Relaxed structures: CdZnS2

A uniaxial stress strained CdZnS2 along [11-20]. Positive strain is tensile. The atoms and the rest of the lattice relaxed, so that the only stress is the imposed one.

CdZnS2 (P3m1), +1% uniaxial strain along [11-20], relaxed in PBE (Quantum ESPRESSO):
{"group": "Cm", "cell": {"a": 6.911, "b": 4.047, "c": 6.616, "beta": 90.01}, "sites": [["Cd", "2a", 0.1667, 0.5, 0.0059], ["S", "2a", 0.0024, 0, 0.8555], ["S", "2a", 0.1649, 0.5, 0.3926], ["Zn", "2a", 0.4994, 0.5, 0.5001]]}

CdZnS2 (P3m1), +2% uniaxial strain along [11-20], relaxed in PBE (Quantum ESPRESSO):
{"group": "Cm", "cell": {"a": 6.881, "b": 4.087, "c": 6.602, "beta": 90.02}, "sites": [["Cd", "2a", 0.1668, 0.5, 0.0052], ["S", "2a", 0.0048, 0, 0.856], ["S", "2a", 0.163, 0.5, 0.3929], ["Zn", "2a", 0.4987, 0.5, 0.4999]]}

CdZnS2 (P3m1), +3% uniaxial strain along [11-20], relaxed in PBE (Quantum ESPRESSO):
{"group": "Cm", "cell": {"a": 6.851, "b": 4.127, "c": 6.589, "beta": 90.04}, "sites": [["Cd", "2a", 0.1669, 0.5, 0.0046], ["S", "2a", 0.0074, 0, 0.8565], ["S", "2a", 0.1611, 0.5, 0.3932], ["Zn", "2a", 0.4979, 0.5, 0.4997]]}

CdZnS2 (P3m1), +3% uniaxial strain along [11-20], other dimensions held, relaxed in PBE (Quantum ESPRESSO):
{"group": "Cm", "cell": {"a": 6.94, "b": 4.127, "c": 6.629, "beta": 90.0}, "sites": [["Cd", "2a", 0.1668, 0.5, 0.0041], ["S", "2a", 0.0049, 0, 0.8569], ["S", "2a", 0.1632, 0.5, 0.3929], ["Zn", "2a", 0.4985, 0.5, 0.5002]]}
